Crystal record: Hf3ZrTi2N6 (C2/m)

The starting structure is that of TiN (Fm-3m), with 1/2 of the Ti replaced by Hf and 1/6 of the Ti replaced by Zr in one ordered arrangement.

We optimised the atoms and lattice with plane-wave r2SCAN in VASP, keeping the symmetry. For comparison we relaxed it with the machine-learned potential SevenNet-0.

Computing times, on virtual CPUs of a shared Intel Xeon server
Method | k-points | One run
r2SCAN (VASP) | 8×8×5 | not given
r2SCAN (GPAW) | 8×8×5 | 20 min on 8 CPUs
SevenNet-0 | n/a | under 1 s on 1 CPU
One run is the wall time to compute the 12-atom cell from scratch, at fixed geometry with those k-points, plus any analysis of its bands, orbitals and charges, which differs between methods.

The density of states is a broadened average over interpolated bands, and can be 20% or more from the value at the Fermi level itself.

Property | r2SCAN | SevenNet-0
Formation energy (eV/atom) | −1.965 | −1.775
Volume per atom (Å³) | 11.03 | 11.21
Bulk modulus (GPa) | n/a | 290
Density of states within 0.4 eV of E_F (states/eV per atom) | 0.38 | n/a

It has no band gap in r2SCAN, and the states at the Fermi level are mainly Ti d and Hf d.

At 0 K, SevenNet-0 finds no imaginary vibration in a supercell of 48 atoms.

data_Hf3ZrTi2N6
_symmetry_space_group_name_H-M 'C2/m'
_symmetry_Int_Tables_number 12
_cell_length_a 9.952
_cell_length_b 4.458
_cell_length_c 6.286
_cell_angle_alpha 90
_cell_angle_beta 108.34
_cell_angle_gamma 90
loop_
_atom_site_label
_atom_site_fract_x
_atom_site_fract_y
_atom_site_fract_z
N1 0 0.5 0.5
N2 0.1689 0 0.3388
N3 0.8295 0 0.1691
N4 0 0.5 0
Ti1 0.3272 0 0.6581
Zr1 0 0 0
Hf1 0.334 0 0.1712
Hf2 0 0 0.5